Trigonal InAl2As2Bi from first principles

This crystal was built from InAl2As2Sb (P3m1; itself made from AlAs by substitution) by replacing Sb by Bi.

How was it computed?
Our DFT code relaxed the cell in r2SCAN, with our DFT code's soft PAW datasets, plane waves to 500 eV, Gaussian smearing of 0.1 eV. A copy was also relaxed with PBEsol (our DFT code), the machine-learned potential PET-OMAD-S and LDA (GPAW).

Computing times, on virtual CPUs of a shared Intel Xeon (Granite Rapids) server
Method | k-points | One run
r2SCAN (our DFT code) | 10×10×4 | 1.8 min on 1 CPU
r2SCAN (VASP) | 10×10×4 | not given
PBEsol (our DFT code) | 10×10×4 | 98 s on 1 CPU
LDA (GPAW) | 10×10×4 | not given
r2SCAN+SOC (our DFT code) | 10×10×4 | 2.5 min on 4 CPUs
HSE06+D3(BJ) (VASP) | 6×6×2 | not given
PET-OMAD-S | n/a | under 1 s on 1 CPU
One run is the wall time to compute the 6-atom cell from scratch, at fixed geometry with those k-points, plus any analysis of its bands, orbitals and charges, which differs between methods.

The density of states is a broadened average over interpolated bands, and can be 20% or more from the value at the Fermi level itself.

What does the calculation predict?
Formation energy (eV/atom): r2SCAN gives −0.281, PBEsol gives −0.128, PET-OMAD-S gives −0.145
Volume per atom (Å³): r2SCAN gives 27.49, PBEsol gives 27.23, PET-OMAD-S gives 27.05, LDA gives 26.49
Bulk modulus (GPa): r2SCAN gives 55, PBEsol gives 50, PET-OMAD-S gives 52
Density of states at E_F (states/eV per atom): r2SCAN gives 0.11, PBEsol gives 0.20, LDA gives 0.18
Shear modulus (GPa): r2SCAN gives 25, PBEsol gives 19, PET-OMAD-S gives 20
Debye temperature from elasticity (K): r2SCAN gives 241, PBEsol gives 207, PET-OMAD-S gives 212
Highest phonon at Γ (cm⁻¹): PBEsol gives 328, PET-OMAD-S gives 336

It has no band gap in r2SCAN.

What is known of its stability?
At 0 K, PBEsol finds no imaginary vibration at the zone centre, though PET-OMAD-S finds a vibration that is very soft or unstable.

Where are the atoms?
The crystal is trigonal (P3m1). Its primitive cell in POSCAR format:
InAl2As2Bi
1.0
4.2375 0 0
-2.1188 3.6698 0
0 0 10.605
Al As In Bi
2 2 1 1
Direct
0 0 0.9934
0.3333 0.6667 0.6921
0.6667 0.3333 0.0607
0 0 0.76
0.6667 0.3333 0.3091
0.3333 0.6667 0.4347